Crystal record: RbKBa2P2 (P-4m2)

RbKBa2P2 was built from KBaSb (F-43m) by replacing Sb by P, then making a 1 + 1 superlattice of K and Rb (001) planes.

We optimised the atoms and lattice with plane-wave HSE06 in our DFT code, keeping the symmetry. We then ran RPA@r2SCAN (VASP) on the result. For comparison we relaxed it with r2SCAN (our DFT code).

Computing times, on virtual CPUs of a shared AMD EPYC server
Method | k-points | One run
HSE06 (our DFT code) | 5×5×4 | 66 s on 2 CPUs
HSE06 (VASP) | 3×3×2 | not given
r2SCAN (our DFT code) | 5×5×4 | 36 s on 1 CPU
MS2 (GPAW) | 5×5×4 | not given
TASK (GPAW) | 5×5×4 | not given
DD-RSH-CAM (VASP) | 3×3×2 | not given
RPA@r2SCAN (VASP) | n/a | not given
One run is the wall time to compute the 6-atom cell from scratch, at fixed geometry with those k-points, plus any analysis of its bands, orbitals and charges, which differs between methods. One run of DD-RSH-CAM (VASP) leaves out the run for its permittivity. Semilocal runs correct the energies, forces and stresses of HSE06 (VASP) for a coarse k-mesh, and a single run's time leaves them out. The RPA's time for a cell covers about twenty starts of its program, on the primitive cell and several k-meshes, which count as one run.

The formation energy's elemental references include orthorhombic P. The RPA's numerical error is about 5 meV per atom in a crystal with a clear gap and 15 in one without, or at times three times that, so it doesn't resolve smaller differences.

The crystal is tetragonal (P-4m2). Its primitive cell in extended XYZ format, in Å:
6
Lattice="5.4498 0 0 0 5.4498 0 0 0 7.7047" pbc="T T T"
Rb 0 0 0
K 2.725 2.725 3.852
P 2.725 0 1.964
P 0 2.725 5.741
Ba 2.725 2.725 0
Ba 0 0 3.852

Property | HSE06 | r2SCAN | RPA@r2SCAN
Band gap (eV) | 1.61 | 1.31 | n/a
Formation energy (eV/atom) | −0.737 | −0.836 | −0.795
Volume per atom (Å³) | 38.14 | 38.23 | n/a
Harmonic-mean electron mass (m_e) | n/a | 0.277 | n/a
Harmonic-mean hole mass (m_e) | n/a | 1.27 | n/a

In HSE06 the gap is indirect; the conduction edge is mainly P s and Ba s. TASK in the program GPAW disagrees on the band gap, giving 2.40 eV. All-electron LDA in the program FLEUR disagrees on the band gap, giving 0.78 eV.

At 0 K, PBEsol in the program GPAW finds no imaginary vibration at the zone centre.